MgMnO2 (Cm)

This crystal was modelled from MgMnS2 (Cm) by replacing S by O.

Method
Structure relaxed by PBE in the program VASP. Also run on that structure: SCAN (VASP).

Computing times, on virtual CPUs of a shared server
Method | k-points | One run
PBE (VASP) | 12×12×6 | 4.5 min on 1 CPU
SCAN (VASP) | 12×12×6 | 4.2 min on 4 CPUs
One run is the wall time to compute the 4-atom cell from scratch, at fixed geometry with those k-points, plus any analysis of its bands, orbitals and charges, which differs between methods.

The cell's proportions changed by 49% as it relaxed. The formation energy's elemental references include antiferromagnetic fcc Mn. In SCAN, the valence edge lies off the points of symmetry and was only roughly located, which at times puts the hole mass 10% or more off. Bulk MgMnO2 was computed with parallel spins. At its relaxed geometry under PBE, the lower of two antiparallel starts ends about 175 meV per magnetic atom lower, so the moment, gap and stability given are not the ground state's.

Properties
Property | PBE | SCAN
Band gap (eV) | 0.27 | 0.93
Formation energy (eV/atom) | −1.896 | n/a
Spin moment per atom (μB) | 1.25 | 1.25
Volume per atom (Å³) | 11.16 | n/a
Harmonic-mean electron mass (m_e) | n/a | 0.283
Harmonic-mean hole mass (m_e) | n/a | 2.58
Highest TO phonon at Γ (cm⁻¹) | 533 | n/a

The PBE gap is so narrow that the bands may be crossed or inverted. In Quantum ESPRESSO, PBE gives a band gap of 0.38 eV. Local-orbital PBEsol in the program CP2K has no result, as it failed a test of convergence.

Stability
At 0 K, PBE finds no imaginary vibration at the zone centre.

Structure
The crystal is monoclinic (Cm). Its primitive cell in fractional coordinates:
a, b, c = 3.242, 3.242, 5.261 Å; α, β, γ = 87.57°, 87.57°, 53.96°
Mg 0.1327 0.1327 0.4779
O 0.6545 0.6545 0.7553
O 0.4455 0.4455 0.2833
Mn 0.9369 0.9369 0.9834

Mg has 5 O at 2.03 to 2.12 Å; Mn has 5 O at 2.07 to 2.25 Å.